Relaxed structures: SrSnO3

In SrSnO3, one Sr atom in 8 was replaced by Na, Ca or Lu. All runs used one cell of 40 atoms, in which the atoms and the lattice relaxed.

Na substituting for Sr in SrSnO3 (Pnma), 1 in 8, relaxed in r2SCAN:
40
Lattice="-5.7215 0 -5.7203 5.7134 0 -5.7121 -0.004 -8.0778 -5.7162" pbc="T T T"
Sr -0.155 -6.067 -14.261
O 1.242 -7.79 -13.038
O 1.28 -4.399 -13.005
O -1.604 -7.828 -12.691
O 4.091 -7.786 -12.671
O -1.626 -4.33 -12.675
O -0.074 -2.019 -11.839
Sr -3.004 -6.062 -11.459
Sr 2.713 -6.055 -11.455
Sn -0.008 -4.024 -11.458
O 0.026 -6.056 -11.059
O 1.595 -3.771 -10.181
O -1.261 -3.757 -9.833
O -1.261 -0.282 -9.833
O -2.771 -6.062 -8.94
O 2.947 -6.054 -8.936
Sn -2.89 -4.026 -8.576
Sn 2.865 -4.024 -8.567
Sr 0.111 -2.019 -8.599
Sn 2.865 -0.015 -8.567
Sr -0.151 -6.049 -8.545
O -2.91 -2.019 -8.204
O 2.696 -2.019 -8.18
O 1.284 -7.717 -7.288
O 1.246 -4.327 -7.322
O -1.6 -4.289 -6.975
O -0.042 -2.019 -6.109
Sn 0 -4.026 -5.692
Sr -2.711 -2.019 -5.683
Sr 2.988 -2.019 -5.68
Sn 0 -0.013 -5.692
O 0.03 -6.06 -5.342
O 1.653 -3.835 -4.511
O -4.118 -0.268 -4.468
O 1.653 -0.204 -4.511
O -1.256 -3.735 -4.106
O -1.256 -0.304 -4.106
Na 0.071 -2.019 -2.877
Sn 2.831 -0.013 -2.856
Sn 0.001 -0.015 -0.026

Na substituting for Sr in SrSnO3 (Pnma), 1 in 8, relaxed in PBEsol:
40
Lattice="-5.7266 0 -5.7047 5.7201 0 -5.6982 -0.0033 -8.0729 -5.7014" pbc="T T T"
Sr -0.194 -6.07 -14.212
O 1.219 -7.766 -13.034
O 1.261 -4.435 -12.995
O -1.628 -7.789 -12.632
O 4.079 -7.747 -12.618
O -1.645 -4.363 -12.621
O -0.113 -2.018 -11.847
Sr -3.043 -6.057 -11.438
Sr 2.68 -6.053 -11.435
Sn -0.004 -4.021 -11.428
O 0.061 -6.051 -10.989
O 1.624 -3.73 -10.182
O -1.237 -3.73 -9.779
O -1.237 -0.307 -9.779
O -2.755 -6.058 -8.954
O 2.968 -6.051 -8.951
Sn -2.897 -4.022 -8.554
Sr 0.15 -2.018 -8.587
Sr -0.19 -6.039 -8.51
Sn 2.869 -4.023 -8.547
O -2.943 -2.018 -8.14
O 2.687 -2.018 -8.121
O 1.264 -7.674 -7.293
O 1.222 -4.344 -7.332
O -1.625 -4.321 -6.931
O -0.078 -2.018 -6.129
Sn 0.002 -4.024 -5.676
Sr -2.669 -2.018 -5.657
Sr 3.032 -2.018 -5.658
Sn 0.002 -0.012 -5.676
O 0.064 -6.058 -5.288
O 1.69 -3.807 -4.539
O -4.096 -0.307 -4.484
O 1.69 -0.23 -4.539
O -1.231 -3.708 -4.067
O -1.231 -0.329 -4.067
Na 0.089 -2.018 -2.868
Sn -2.851 -0.013 -2.849
Sn 2.83 -0.015 -2.849
Sn 0.002 -0.016 -0.025

Na substituting for Sr in SrSnO3 (Pnma), 1 in 8, relaxed in HSE06:
40
Lattice="-5.7131 0 -5.706 5.7077 0 -5.7005 -0.0027 -8.0649 -5.7032" pbc="T T T"
Sr -0.158 -6.059 -14.226
O 1.239 -7.778 -13.014
O 1.276 -4.39 -12.982
O -1.602 -7.806 -12.658
O 4.087 -7.77 -12.641
O -1.623 -4.328 -12.644
O -0.083 -2.016 -11.808
Sr -3.003 -6.052 -11.432
Sr 2.708 -6.046 -11.43
Sn -0.004 -4.018 -11.432
O 0.041 -6.046 -11.029
O 1.599 -3.758 -10.162
O -1.254 -3.752 -9.806
O -1.254 -0.28 -9.806
O -2.763 -6.053 -8.923
O 2.947 -6.045 -8.92
Sn -2.885 -4.019 -8.556
Sr 0.119 -2.016 -8.583
Sr -0.156 -6.039 -8.523
Sn 2.863 -4.019 -8.548
Sn 2.863 -0.014 -8.548
O -2.901 -2.016 -8.179
O 2.698 -2.016 -8.159
O 1.278 -7.707 -7.279
O 1.242 -4.32 -7.311
O -1.6 -4.291 -6.955
O -0.052 -2.016 -6.098
Sn 0.003 -4.02 -5.68
Sr -2.697 -2.016 -5.667
Sr 2.992 -2.016 -5.666
Sn 0.003 -0.013 -5.68
O 0.044 -6.051 -5.326
O 1.655 -3.821 -4.505
O -4.109 -0.274 -4.461
O 1.655 -0.211 -4.505
O -1.254 -3.735 -4.096
O -1.254 -0.297 -4.096
Na 0.067 -2.016 -2.869
Sn 2.828 -0.014 -2.85
Sn 0.001 -0.014 -0.025

Ca substituting for Sr in SrSnO3 (Pnma), 1 in 8, relaxed in r2SCAN:
40
Lattice="-5.7295 0 -5.7022 5.7227 0 -5.6954 -0.0034 -8.066 -5.6988" pbc="T T T"
Sr -0.167 -6.057 -14.21
O 1.237 -7.77 -13.007
O 1.233 -4.348 -13.02
O -1.64 -7.805 -12.616
O 4.08 -7.761 -12.611
O -1.646 -4.338 -12.615
O -0.078 -2.016 -11.91
Sr -3.048 -6.051 -11.443
Sr 2.678 -6.048 -11.439
Sn -0.01 -4.022 -11.416
O 0.052 -6.051 -11.004
O 1.62 -3.748 -10.173
O -1.248 -3.707 -9.788
O -1.248 -0.326 -9.788
O -2.763 -6.053 -8.949
O 2.963 -6.046 -8.946
Sn -2.871 -4.03 -8.551
Sr 0.171 -2.016 -8.567
Sr -0.164 -6.042 -8.511
Sn 2.871 -4.023 -8.543
O -3.038 -2.016 -8.159
O 2.727 -2.016 -8.147
O 1.236 -7.751 -7.322
O 1.24 -4.329 -7.308
O -1.636 -4.294 -6.918
O -0.072 -2.016 -6.096
Sn -0.005 -4.026 -5.684
Sr -2.697 -2.016 -5.667
Sr 3.017 -2.016 -5.671
Sn -0.005 -0.007 -5.684
O 0.056 -6.048 -5.305
O -4.103 -0.285 -4.478
O 1.608 -3.726 -4.45
O 1.608 -0.307 -4.45
O -1.194 -3.67 -4.026
O -1.194 -0.363 -4.026
Ca 0.234 -2.016 -2.921
Sn -2.851 -0.01 -2.848
Sn 2.859 -0.003 -2.849
Sn -0.003 -0.011 -0.018

Ca substituting for Sr in SrSnO3 (Pnma), 1 in 8, relaxed in PBEsol:
40
Lattice="-5.7384 0 -5.6875 5.7319 0 -5.6809 -0.0033 -8.0555 -5.6842" pbc="T T T"
Sr -0.201 -6.051 -14.163
O 1.22 -7.734 -12.995
O 1.218 -4.375 -13.006
O -1.661 -7.761 -12.563
O 4.069 -7.719 -12.559
O -1.666 -4.365 -12.562
O -0.107 -2.014 -11.922
Sr -3.087 -6.045 -11.423
Sr 2.648 -6.038 -11.419
Sn -0.009 -4.016 -11.387
O 0.084 -6.043 -10.936
O 1.642 -3.71 -10.168
O -1.231 -3.673 -9.743
O -1.231 -0.355 -9.743
O -2.746 -6.044 -8.966
O 2.99 -6.039 -8.963
Sr 0.207 -2.014 -8.557
Sr -0.198 -6.032 -8.478
Sn -2.876 -4.023 -8.529
Sn 2.877 -4.018 -8.521
O -3.069 -2.014 -8.096
O 2.713 -2.014 -8.088
O 1.222 -7.708 -7.322
O 1.224 -4.349 -7.31
O -1.657 -4.323 -6.879
O -0.108 -2.014 -6.121
Sn -0.005 -4.021 -5.669
Sn -0.005 -0.007 -5.669
Sr -2.667 -2.014 -5.642
Sr 3.058 -2.014 -5.647
O 0.087 -6.041 -5.252
O 1.628 -3.683 -4.458
O -4.09 -0.318 -4.487
O 1.628 -0.345 -4.458
O -1.175 -3.64 -3.993
O -1.175 -0.388 -3.993
Ca 0.26 -2.014 -2.925
Sn -2.855 -0.009 -2.841
Sn 2.863 -0.004 -2.842
Sn -0.002 -0.012 -0.019

Ca substituting for Sr in SrSnO3 (Pnma), 1 in 8, relaxed in HSE06:
40
Lattice="-5.7232 0 -5.6874 5.7175 0 -5.6817 -0.0028 -8.052 -5.6845" pbc="T T T"
Sr -0.171 -6.046 -14.173
O 1.234 -7.755 -12.978
O 1.23 -4.342 -12.99
O -1.639 -7.788 -12.583
O 4.076 -7.747 -12.578
O -1.645 -4.331 -12.581
O -0.083 -2.013 -11.878
Sr -3.048 -6.04 -11.415
Sr 2.672 -6.038 -11.412
Sn -0.009 -4.016 -11.386
O 0.061 -6.041 -10.973
O 1.622 -3.739 -10.15
O -1.243 -3.7 -9.761
O -1.243 -0.326 -9.761
O -2.754 -6.042 -8.929
O 2.966 -6.036 -8.926
Sr -0.168 -6.032 -8.488
Sn -2.867 -4.023 -8.53
Sn 2.869 -4.016 -8.522
Sr 0.178 -2.013 -8.548
O -3.036 -2.013 -8.136
O 2.723 -2.013 -8.124
O 1.233 -7.736 -7.306
O 1.237 -4.322 -7.293
O -1.636 -4.29 -6.898
O -0.08 -2.013 -6.084
Sn -0.004 -4.019 -5.67
Sr -2.689 -2.013 -5.651
Sr 3.02 -2.013 -5.654
Sn -0.004 -0.007 -5.67
O 0.064 -6.037 -5.289
O -4.096 -0.287 -4.468
O 1.61 -3.718 -4.443
O 1.61 -0.308 -4.443
O -1.192 -3.665 -4.015
O -1.192 -0.361 -4.015
Ca 0.234 -2.013 -2.912
Sn -2.849 -0.01 -2.84
Sn 2.856 -0.003 -2.842
Sn -0.003 -0.01 -0.017

Lu substituting for Sr in SrSnO3 (Pnma), 1 in 8, relaxed in r2SCAN:
40
Lattice="-5.7762 0 -5.7003 5.7786 0 -5.7027 0.0012 -8.0881 -5.7015" pbc="T T T"
Sn -2.871 -8.087 -14.256
Sr -0.17 -6.086 -14.204
O 1.227 -4.353 -13.071
O 1.266 -7.781 -12.999
O -1.663 -7.825 -12.593
O 4.106 -7.74 -12.598
O -1.671 -4.392 -12.596
O -0.082 -2.022 -12.117
Sr -3.101 -6.089 -11.471
Sr 2.677 -6.043 -11.472
Sn -0.006 -4.035 -11.438
O 0.09 -6.082 -10.979
O 1.652 -3.737 -10.197
O -1.253 -3.659 -9.805
O -1.253 -0.385 -9.805
O -2.754 -6.069 -8.996
O 3.023 -6.063 -8.997
Sn -2.872 -4.045 -8.554
Sr 0.229 -2.022 -8.574
Sr -0.171 -6.046 -8.502
Sn 2.914 -4.029 -8.542
O -3.167 -2.022 -8.12
O 2.734 -2.022 -8.134
O 1.225 -7.779 -7.369
O 1.265 -4.351 -7.298
O -1.664 -4.307 -6.891
O -0.111 -2.022 -6.128
Sn -0.001 -4.03 -5.685
Sr -2.692 -2.022 -5.652
Sr 3.076 -2.022 -5.69
Sn -0.001 -0.014 -5.685
O 0.089 -6.051 -5.278
O -4.127 -0.307 -4.494
O 1.558 -3.584 -4.378
O 1.558 -0.46 -4.378
O -1.123 -3.581 -3.939
O -1.123 -0.463 -3.939
Lu 0.35 -2.022 -2.984
Sn -2.864 -0.015 -2.84
Sn -0.008 -0.009 -0.035

Lu substituting for Sr in SrSnO3 (Pnma), 1 in 8, relaxed in PBEsol:
40
Lattice="-5.7817 0 -5.6839 5.7845 0 -5.6866 0.0014 -8.0771 -5.6853" pbc="T T T"
Sn -2.872 -8.076 -14.216
Sr -0.196 -6.076 -14.155
O 1.21 -4.36 -13.055
O 1.252 -7.744 -12.982
O -1.68 -7.787 -12.54
O 4.094 -7.705 -12.541
O -1.689 -4.41 -12.54
O -0.103 -2.019 -12.104
Sr -3.13 -6.088 -11.445
Sr 2.653 -6.028 -11.447
Sn -0.005 -4.029 -11.405
O 0.119 -6.072 -10.918
O 1.672 -3.708 -10.185
O -1.237 -3.631 -9.761
O -1.237 -0.407 -9.761
O -2.736 -6.06 -9.002
O 3.047 -6.056 -9.004
Sr 0.256 -2.019 -8.562
Sr -0.198 -6.04 -8.47
Sn -2.873 -4.039 -8.531
Sn 2.919 -4.024 -8.518
O -3.184 -2.019 -8.067
O 2.723 -2.019 -8.076
O 1.208 -7.755 -7.37
O 1.251 -4.372 -7.296
O -1.682 -4.329 -6.854
O -0.141 -2.019 -6.149
Sn 0 -4.024 -5.67
Sr 3.108 -2.019 -5.661
Sn 0 -0.014 -5.67
Sr -2.668 -2.019 -5.631
O 0.118 -6.044 -5.233
O -4.113 -0.33 -4.498
O 1.57 -3.547 -4.378
O 1.57 -0.492 -4.378
O -1.11 -3.562 -3.914
O -1.11 -0.477 -3.914
Lu 0.363 -2.019 -2.976
Sn -2.866 -0.014 -2.831
Sn -0.007 -0.01 -0.034
